Relaxed structures: CuCNS

In CuCNS, a fraction x of the Cu atoms was replaced by Ag. Every composition used one cell of 12 atoms with 3 of these sites, and the atoms and the lattice relaxed.

CuCNS (R3m), relaxed in r2SCAN-L (VASP):
{"group": "R3m", "cell": {"a": 3.791, "c": 16.446}, "sites": [["C", "3a", 0, 0, 0.1872], ["Cu", "3a", 0, 0, 0.0011], ["N", "3a", 0, 0, 0.116], ["S", "3a", 0, 0, 0.288]]}

CuCNS (R3m), relaxed in HSE03 (our DFT code):
{"group": "R3m", "cell": {"a": 3.892, "c": 16.422}, "sites": [["C", "3a", 0, 0, 0.8127], ["Cu", "3a", 0, 0, 0.0004], ["N", "3a", 0, 0, 0.8832], ["S", "3a", 0, 0, 0.7114]]}

Cu2AgC3N3S3 (Cm), relaxed in PBEsol (our DFT code):
{"group": "Cm", "cell": {"a": 6.744, "b": 11.659, "c": 5.924, "beta": 111.21}, "sites": [["Ag", "2a", 0.0132, 0, 0.0042], ["C", "2a", 0.2925, 0.5, 0.4082], ["C", "4b", 0.321, 0.1785, 0.4509], ["Cu", "4b", 0.497, 0.1707, 0.0012], ["N", "2a", 0.3776, 0.5, 0.6188], ["N", "4b", 0.3863, 0.1775, 0.6631], ["S", "2a", 0.1764, 0.5, 0.1086], ["S", "4b", 0.2274, 0.1795, 0.1496]]}

Cu2AgC3N3S3 (Cm), relaxed in r2SCAN (our DFT code):
{"group": "Cm", "cell": {"a": 6.816, "b": 11.798, "c": 5.949, "beta": 110.92}, "sites": [["Ag", "2a", 0.017, 0, 0.0033], ["C", "2a", 0.2916, 0.5, 0.4036], ["C", "4b", 0.3207, 0.1798, 0.453], ["Cu", "4b", 0.4966, 0.171, 0.0021], ["N", "2a", 0.378, 0.5, 0.6111], ["N", "4b", 0.3852, 0.1788, 0.6627], ["S", "2a", 0.1737, 0.5, 0.1069], ["S", "4b", 0.2289, 0.1811, 0.1543]]}

Cu2AgC3N3S3 (Cm), relaxed in r2SCAN-L (VASP):
{"group": "Cm", "cell": {"a": 6.832, "b": 11.832, "c": 5.971, "beta": 110.87}, "sites": [["Ag", "2a", 0.0181, 0, 0.0015], ["C", "2a", 0.2907, 0.5, 0.4019], ["C", "4b", 0.3208, 0.1803, 0.453], ["Cu", "4b", 0.496, 0.171, 0.0022], ["N", "2a", 0.3772, 0.5, 0.6099], ["N", "4b", 0.3852, 0.1795, 0.6632], ["S", "2a", 0.174, 0.5, 0.1068], ["S", "4b", 0.2295, 0.1815, 0.1562]]}

Cu2AgC3N3S3 (Cm), relaxed in HSE03 (our DFT code):
{"group": "Cm", "cell": {"a": 6.999, "b": 12.103, "c": 5.998, "beta": 111.91}, "sites": [["Ag", "2a", 0.0155, 0, 0.0135], ["C", "2a", 0.2878, 0.5, 0.4102], ["C", "4b", 0.3223, 0.1785, 0.4486], ["Cu", "4b", 0.4994, 0.1698, 0.0031], ["N", "2a", 0.3682, 0.5, 0.6171], ["N", "4b", 0.3863, 0.1772, 0.6566], ["S", "2a", 0.1773, 0.5, 0.1124], ["S", "4b", 0.2291, 0.1799, 0.1497]]}

CuAg2C3N3S3 (Cm), relaxed in PBEsol (our DFT code):
{"group": "Cm", "cell": {"a": 6.987, "b": 12.072, "c": 6.041, "beta": 111.27}, "sites": [["Ag", "4b", 0.1755, 0.1615, 0.0064], ["C", "2a", 0.4967, 0, 0.4638], ["C", "4b", 0.4673, 0.344, 0.4203], ["Cu", "2a", 0.1629, 0.5, 0.0049], ["N", "2a", 0.0539, 0.5, 0.672], ["N", "4b", 0.0443, 0.1559, 0.6275], ["S", "2a", 0.4124, 0, 0.1684], ["S", "4b", 0.3615, 0.3442, 0.1259]]}

CuAg2C3N3S3 (Cm), relaxed in r2SCAN-L (VASP):
{"group": "Cm", "cell": {"a": 7.123, "b": 12.283, "c": 6.077, "beta": 110.67}, "sites": [["Ag", "4b", 0.1812, 0.1613, 0.0081], ["C", "2a", 0.4994, 0, 0.4642], ["C", "4b", 0.4625, 0.3459, 0.4186], ["Cu", "2a", 0.1654, 0.5, 0.0037], ["N", "2a", 0.0554, 0.5, 0.6704], ["N", "4b", 0.0364, 0.1533, 0.6238], ["S", "2a", 0.4182, 0, 0.1735], ["S", "4b", 0.3622, 0.3454, 0.1282]]}

CuAg2C3N3S3 (Cm), relaxed in HSE03 (our DFT code):
{"group": "Cm", "cell": {"a": 7.262, "b": 12.561, "c": 6.116, "beta": 112.03}, "sites": [["Ag", "4b", 0.1787, 0.1634, 0.0146], ["C", "2a", 0.4985, 0, 0.4593], ["C", "4b", 0.4649, 0.3445, 0.4207], ["Cu", "2a", 0.1661, 0.5, 0.005], ["N", "2a", 0.0553, 0.5, 0.6634], ["N", "4b", 0.0382, 0.1558, 0.6244], ["S", "2a", 0.4134, 0, 0.1661], ["S", "4b", 0.363, 0.3449, 0.1281]]}

AgCNS (Cm), relaxed in PBEsol (our DFT code):
{"group": "Cm", "cell": {"a": 7.224, "b": 4.172, "c": 6.239, "beta": 112.71}, "sites": [["Ag", "2a", 0.0028, 0, 0.0085], ["C", "2a", 0.3111, 0.5, 0.4332], ["N", "2a", 0.3788, 0.5, 0.6365], ["S", "2a", 0.215, 0.5, 0.1449]]}

AgCNS (Cm), relaxed in r2SCAN-L (VASP):
{"group": "Cm", "cell": {"a": 7.387, "b": 4.267, "c": 6.326, "beta": 112.9}, "sites": [["Ag", "2a", 0.4965, 0.5, 0.9897], ["C", "2a", 0.1894, 0, 0.5682], ["N", "2a", 0.1224, 0, 0.3674], ["S", "2a", 0.284, 0, 0.8516]]}

AgCNS (started in Cm), relaxed in HSE03 (our DFT code):
{"group": "R3m", "cell": {"a": 4.343, "c": 17.384}, "sites": [["Ag", "3a", 0, 0, 0.0051], ["C", "3a", 0, 0, 0.8105], ["N", "3a", 0, 0, 0.8771], ["S", "3a", 0, 0, 0.715]]}
